Relaxed structures: CsLaTe2

A uniaxial stress strained CsLaTe2 along [11-20]. Positive strain is tensile. Indices refer to the conventional cell of the ordered crystal (R3m). The atoms and the rest of the lattice relaxed, so that the only stress is the imposed one.

CsLaTe2 (R3m), -2.4% uniaxial strain along [11-20], relaxed in HSE06 (our DFT code):
{"group": "Cm", "cell": {"a": 8.263, "b": 4.622, "c": 9.486, "beta": 107.13}, "sites": [["Cs", "2a", 0.0035, 0, 0.9997], ["La", "2a", 0.3301, 0.5, 0.4937], ["Te", "2a", 0.227, 0, 0.6909], ["Te", "2a", 0.4331, 0, 0.2967]]}

CsLaTe2 (R3m), -2.4% uniaxial strain along [11-20], relaxed in PBEsol (GPAW):
{"group": "Cm", "cell": {"a": 8.141, "b": 4.552, "c": 9.331, "beta": 107.2}, "sites": [["Cs", "2a", 0.0035, 0, 0.9996], ["La", "2a", 0.3301, 0.5, 0.4937], ["Te", "2a", 0.2273, 0, 0.6929], ["Te", "2a", 0.4327, 0, 0.2949]]}

CsLaTe2 (R3m), -2.4% uniaxial strain along [11-20], relaxed in r2SCAN (our DFT code):
{"group": "Cm", "cell": {"a": 8.282, "b": 4.633, "c": 9.506, "beta": 107.13}, "sites": [["Cs", "2a", 0.0035, 0, 0.9995], ["La", "2a", 0.3301, 0.5, 0.4938], ["Te", "2a", 0.227, 0, 0.6912], ["Te", "2a", 0.4331, 0, 0.2967]]}

CsLaTe2 (R3m), -1.2% uniaxial strain along [11-20], relaxed in HSE06 (our DFT code):
{"group": "Cm", "cell": {"a": 8.233, "b": 4.679, "c": 9.455, "beta": 107.0}, "sites": [["Cs", "2a", 0.0018, 0, 0.9999], ["La", "2a", 0.3307, 0.5, 0.4936], ["Te", "2a", 0.2284, 0, 0.6903], ["Te", "2a", 0.4328, 0, 0.2972]]}

CsLaTe2 (R3m), -1.2% uniaxial strain along [11-20], relaxed in PBEsol (GPAW):
{"group": "Cm", "cell": {"a": 8.111, "b": 4.608, "c": 9.297, "beta": 107.05}, "sites": [["Cs", "2a", 0.0018, 0, 0.9997], ["La", "2a", 0.3307, 0.5, 0.4937], ["Te", "2a", 0.2289, 0, 0.6924], ["Te", "2a", 0.4323, 0, 0.2954]]}

CsLaTe2 (R3m), -1.2% uniaxial strain along [11-20], relaxed in r2SCAN (our DFT code):
{"group": "Cm", "cell": {"a": 8.252, "b": 4.69, "c": 9.474, "beta": 107.0}, "sites": [["Cs", "2a", 0.0017, 0, 0.9996], ["La", "2a", 0.3307, 0.5, 0.4937], ["Te", "2a", 0.2285, 0, 0.6906], ["Te", "2a", 0.4328, 0, 0.2971]]}

CsLaTe2 (R3m), +1.2% uniaxial strain along [11-20], relaxed in HSE06 (our DFT code):
{"group": "Cm", "cell": {"a": 8.17, "b": 4.792, "c": 9.393, "beta": 106.74}, "sites": [["Cs", "2a", 0.0018, 0, 0.9998], ["La", "2a", 0.1683, 0, 0.5065], ["Te", "2a", 0.0677, 0.5, 0.7019], ["Te", "2a", 0.2686, 0.5, 0.3108]]}

CsLaTe2 (R3m), +1.2% uniaxial strain along [11-20], relaxed in PBEsol (GPAW):
{"group": "Cm", "cell": {"a": 8.046, "b": 4.72, "c": 9.228, "beta": 106.75}, "sites": [["Cs", "2a", 0.0019, 0, 0], ["La", "2a", 0.1682, 0, 0.5064], ["Te", "2a", 0.0684, 0.5, 0.7037], ["Te", "2a", 0.2677, 0.5, 0.3088]]}

CsLaTe2 (R3m), +1.2% uniaxial strain along [11-20], relaxed in r2SCAN (our DFT code):
{"group": "Cm", "cell": {"a": 8.189, "b": 4.804, "c": 9.411, "beta": 106.75}, "sites": [["Cs", "2a", 0.002, 0, 0], ["La", "2a", 0.1682, 0, 0.5064], ["Te", "2a", 0.0677, 0.5, 0.702], ["Te", "2a", 0.2684, 0.5, 0.3105]]}

CsLaTe2 (R3m), +2.4% uniaxial strain along [11-20], relaxed in HSE06 (our DFT code):
{"group": "Cm", "cell": {"a": 8.137, "b": 4.849, "c": 9.362, "beta": 106.62}, "sites": [["Cs", "2a", 0.0036, 0, 0.9996], ["La", "2a", 0.1677, 0, 0.5065], ["Te", "2a", 0.068, 0.5, 0.7014], ["Te", "2a", 0.267, 0.5, 0.3114]]}

CsLaTe2 (R3m), +2.4% uniaxial strain along [11-20], relaxed in PBEsol (GPAW):
{"group": "Cm", "cell": {"a": 8.012, "b": 4.776, "c": 9.195, "beta": 106.6}, "sites": [["Cs", "2a", 0.0038, 0, 0.9999], ["La", "2a", 0.1676, 0, 0.5065], ["Te", "2a", 0.0688, 0.5, 0.7032], ["Te", "2a", 0.266, 0.5, 0.3093]]}

CsLaTe2 (R3m), +2.4% uniaxial strain along [11-20], relaxed in r2SCAN (our DFT code):
{"group": "Cm", "cell": {"a": 8.155, "b": 4.861, "c": 9.379, "beta": 106.63}, "sites": [["Cs", "2a", 0.0039, 0, 0.9999], ["La", "2a", 0.1676, 0, 0.5065], ["Te", "2a", 0.068, 0.5, 0.7016], ["Te", "2a", 0.2668, 0.5, 0.311]]}

CsLaTe2 (R3m), +2.4% uniaxial strain along [11-20], other dimensions held, relaxed in HSE06 (our DFT code):
{"group": "Cm", "cell": {"a": 8.202, "b": 4.849, "c": 9.424, "beta": 106.87}, "sites": [["Cs", "2a", 0.0027, 0, 0.9994], ["La", "2a", 0.1679, 0, 0.5065], ["Te", "2a", 0.0677, 0.5, 0.7003], ["Te", "2a", 0.2679, 0.5, 0.3126]]}

CsLaTe2 (R3m), +2.4% uniaxial strain along [11-20], other dimensions held, relaxed in PBEsol (GPAW):
{"group": "Cm", "cell": {"a": 8.079, "b": 4.776, "c": 9.262, "beta": 106.9}, "sites": [["Cs", "2a", 0.0029, 0, 0.9996], ["La", "2a", 0.1679, 0, 0.5065], ["Te", "2a", 0.0686, 0.5, 0.702], ["Te", "2a", 0.2669, 0.5, 0.3107]]}

CsLaTe2 (R3m), +2.4% uniaxial strain along [11-20], other dimensions held, relaxed in r2SCAN (our DFT code):
{"group": "Cm", "cell": {"a": 8.222, "b": 4.861, "c": 9.442, "beta": 106.87}, "sites": [["Cs", "2a", 0.003, 0, 0.9997], ["La", "2a", 0.1678, 0, 0.5065], ["Te", "2a", 0.0677, 0.5, 0.7005], ["Te", "2a", 0.2677, 0.5, 0.3123]]}
